YScTi2O6 (P21/c)

This crystal was built from YLuAl2O6 (P21/c; itself made from LaLuO3 by substitution) by replacing Lu by Sc, then replacing Al by Ti.

VASP relaxed the cell in PBEsol, with PBE PAW potentials (O, Sc_sv, Ti_sv, Y_sv), a 520 eV cutoff, Gaussian smearing of 0.1 eV. A copy was also relaxed with the machine-learned potential MACE-MPA-0.

Computing times, on virtual CPUs of a shared server
Method | k-points | One run
PBEsol (VASP) | 8×6×4 | 5.8 min on 16 CPUs
MACE-MPA-0 | n/a | under 1 s on 1 CPU
One run is the wall time to compute the 20-atom cell from scratch, at fixed geometry with those k-points, plus any analysis of its bands, orbitals and charges, which differs between methods.

A machine-learned potential finds that this structure, once disturbed, distorts and gains at least 35 meV per atom. PBEsol often misses the gap of magnetic compounds like this one. Bulk YScTi2O6 was computed with parallel spins. At its relaxed geometry under PBEsol, one antiparallel start ends about 40 meV per magnetic atom higher, and no other order was tried.

The crystal is monoclinic (P21/c). Its primitive cell in extended XYZ format, in Å:
20
Lattice="5.2826 0 0.0302 0 5.5491 0 -5.2411 0 7.8217" pbc="T T T"
O -1.768 3.604 7.623
O -0.947 1.162 6.742
O 1.81 1.945 0.229
O -1.632 3.937 5.021
O 0.852 4.719 3.712
O -0.811 0.83 4.14
O 0.936 3.593 6.071
O 0.988 4.387 1.11
O 1.674 1.613 2.831
O 3.556 4.731 2.16
O -3.515 0.818 5.692
O -0.894 1.956 1.781
Ti -0.005 0.213 2.289
Ti -2.625 2.561 6.2
Ti 0.046 5.336 5.563
Ti 2.667 2.988 1.652
Y 2.641 0 0.015
Y 0.021 2.775 3.926
Sc -2.621 0 3.911
Sc 0 2.775 0

Formation energy (eV/atom): PBEsol gives −3.150, MACE-MPA-0 gives −3.182
Spin moment per atom (μB): PBEsol gives 0.20
Volume per atom (Å³): PBEsol gives 11.51, MACE-MPA-0 gives 12.03
Bulk modulus (GPa): MACE-MPA-0 gives 137

It has no band gap in PBEsol, and the states at the Fermi level are mainly Ti d.

At 0 K, MACE-MPA-0 finds it unstable, with imaginary vibration at the zone centre (down to 67i cm⁻¹).